Relaxed structures: Y15TiN16

A second Ti atom was put on Y sites at different distances from the first, in Ti-doped YN. All runs used one cell of 32 atoms, in which the atoms and the lattice relaxed.

Y15TiN16 (Fmm2), relaxed in r2SCAN (VASP):
{"group": "Fmm2", "cell": {"a": 9.695, "b": 13.756, "c": 13.768}, "sites": [["N", "8b", 0.25, 0.25, 0.2511], ["N", "8b", 0.25, 0.25, 0.499], ["N", "8c", 0, 0.1107, 0.8871], ["N", "8c", 0, 0.1245, 0.6257], ["N", "8c", 0, 0.1248, 0.3768], ["N", "8c", 0, 0.127, 0.1264], ["N", "8d", 0.2335, 0, 0.9984], ["N", "8d", 0.2494, 0, 0.2485], ["Ti", "4a", 0, 0, 0.9834], ["Y", "4a", 0, 0, 0.2466], ["Y", "4a", 0, 0, 0.4995], ["Y", "4a", 0, 0, 0.7478], ["Y", "8c", 0, 0.2487, 0.2482], ["Y", "8c", 0, 0.2489, 0.0018], ["Y", "16e", 0.2459, 0.1241, 0.1238], ["Y", "16e", 0.2497, 0.1243, 0.3754]]}

Y15TiN16 (Fmm2), relaxed in PBEsol (Quantum ESPRESSO):
{"group": "Fmm2", "cell": {"a": 9.615, "b": 13.638, "c": 13.645}, "sites": [["N", "8b", 0.25, 0.25, 0.2509], ["N", "8b", 0.25, 0.25, 0.4988], ["N", "8c", 0, 0.111, 0.8872], ["N", "8c", 0, 0.1247, 0.3767], ["N", "8c", 0, 0.1247, 0.6258], ["N", "8c", 0, 0.1263, 0.1257], ["N", "8d", 0.2333, 0, 0.9985], ["N", "8d", 0.2496, 0, 0.2485], ["Ti", "4a", 0, 0, 0.9851], ["Y", "4a", 0, 0, 0.2468], ["Y", "4a", 0, 0, 0.4995], ["Y", "4a", 0, 0, 0.7484], ["Y", "8c", 0, 0.2487, 0.2483], ["Y", "8c", 0, 0.2489, 0.0014], ["Y", "16e", 0.2463, 0.1241, 0.1238], ["Y", "16e", 0.25, 0.1243, 0.3754]]}

Y7TiN8 (Fmm2), close pair, relaxed in r2SCAN (VASP):
{"group": "Fmm2", "cell": {"a": 9.61, "b": 13.651, "c": 13.654}, "sites": [["N", "8b", 0.25, 0.25, 0.0002], ["N", "8b", 0.25, 0.25, 0.2504], ["N", "8c", 0, 0.1117, 0.8815], ["N", "8c", 0, 0.1121, 0.636], ["N", "8c", 0, 0.1244, 0.3769], ["N", "8c", 0, 0.127, 0.1263], ["N", "8d", 0.2313, 0, 0.9974], ["N", "8d", 0.2362, 0, 0.7478], ["Ti", "4a", 0, 0, 0.7368], ["Ti", "4a", 0, 0, 0.9807], ["Y", "4a", 0, 0, 0.2473], ["Y", "4a", 0, 0, 0.4992], ["Y", "8c", 0, 0.2483, 0.7517], ["Y", "8c", 0, 0.2484, 0.0016], ["Y", "16e", 0.2458, 0.1236, 0.1248], ["Y", "16e", 0.247, 0.1236, 0.8744]]}

Y7TiN8 (Fmm2), close pair, relaxed in PBEsol (Quantum ESPRESSO):
{"group": "Fmm2", "cell": {"a": 9.529, "b": 13.535, "c": 13.531}, "sites": [["N", "8b", 0.25, 0.25, 0.2492], ["N", "8b", 0.25, 0.25, 0.4992], ["N", "8c", 0, 0.1117, 0.1178], ["N", "8c", 0, 0.1123, 0.3631], ["N", "8c", 0, 0.1244, 0.6225], ["N", "8c", 0, 0.1258, 0.8739], ["N", "8d", 0.2314, 0, 0.0017], ["N", "8d", 0.2352, 0, 0.2513], ["Ti", "4a", 0, 0, 0.0162], ["Ti", "4a", 0, 0, 0.2612], ["Y", "4a", 0, 0, 0.4998], ["Y", "4a", 0, 0, 0.7518], ["Y", "8c", 0, 0.2484, 0.998], ["Y", "8c", 0, 0.2484, 0.2477], ["Y", "16e", 0.2465, 0.1236, 0.8746], ["Y", "16e", 0.2468, 0.1236, 0.1248]]}

Y7TiN8 (Cm), far pair, relaxed in r2SCAN (VASP):
{"group": "Cm", "cell": {"a": 13.681, "b": 9.6, "c": 9.602, "beta": 134.5}, "sites": [["N", "2a", 0.0007, 0, 0.7587], ["N", "2a", 0.0007, 0.5, 0.2601], ["N", "2a", 0.0013, 0.5, 0.7326], ["N", "2a", 0.0013, 0, 0.2315], ["N", "2a", 0.2174, 0, 0.2176], ["N", "2a", 0.2175, 0.5, 0.7175], ["N", "2a", 0.249, 0.5, 0.2476], ["N", "2a", 0.249, 0, 0.7476], ["N", "4b", 0.0007, 0.2351, 0.0005], ["N", "4b", 0.0007, 0.2649, 0.5004], ["N", "4b", 0.2523, 0.2499, 0.0021], ["N", "4b", 0.2523, 0.2501, 0.5021], ["Ti", "2a", 0.0227, 0, 0.0276], ["Ti", "2a", 0.0228, 0.5, 0.5262], ["Y", "2a", 0.0006, 0, 0.5009], ["Y", "2a", 0.0006, 0.5, 0.0007], ["Y", "2a", 0.25, 0, 0.0011], ["Y", "2a", 0.2503, 0.5, 0.5015], ["Y", "2a", 0.2506, 0.5, 0.998], ["Y", "2a", 0.251, 0, 0.4984], ["Y", "4b", 0.0001, 0.2512, 0.2496], ["Y", "4b", 0.0001, 0.2489, 0.7496], ["Y", "4b", 0.2503, 0.2479, 0.2496], ["Y", "4b", 0.2503, 0.2521, 0.7496]]}

Y7TiN8 (Cm), far pair, relaxed in PBEsol (Quantum ESPRESSO):
{"group": "Cm", "cell": {"a": 13.566, "b": 9.519, "c": 9.52, "beta": 134.52}, "sites": [["N", "2a", 0.0008, 0, 0.761], ["N", "2a", 0.0009, 0.5, 0.2622], ["N", "2a", 0.0013, 0.5, 0.733], ["N", "2a", 0.0013, 0, 0.2321], ["N", "2a", 0.2177, 0, 0.2175], ["N", "2a", 0.2177, 0.5, 0.7174], ["N", "2a", 0.2486, 0.5, 0.2473], ["N", "2a", 0.2486, 0, 0.7474], ["N", "4b", 0.0008, 0.2348, 0.0005], ["N", "4b", 0.0008, 0.2653, 0.5004], ["N", "4b", 0.2525, 0.2499, 0.0022], ["N", "4b", 0.2525, 0.2501, 0.5022], ["Ti", "2a", 0.0218, 0, 0.025], ["Ti", "2a", 0.0219, 0.5, 0.5238], ["Y", "2a", 0.0006, 0, 0.5007], ["Y", "2a", 0.0006, 0.5, 0.0005], ["Y", "2a", 0.2501, 0, 0.0014], ["Y", "2a", 0.2505, 0.5, 0.5017], ["Y", "2a", 0.2505, 0.5, 0.9978], ["Y", "2a", 0.2508, 0, 0.4981], ["Y", "4b", 0.0003, 0.2507, 0.2497], ["Y", "4b", 0.0003, 0.2493, 0.7497], ["Y", "4b", 0.2503, 0.2479, 0.2496], ["Y", "4b", 0.2503, 0.2521, 0.7497]]}
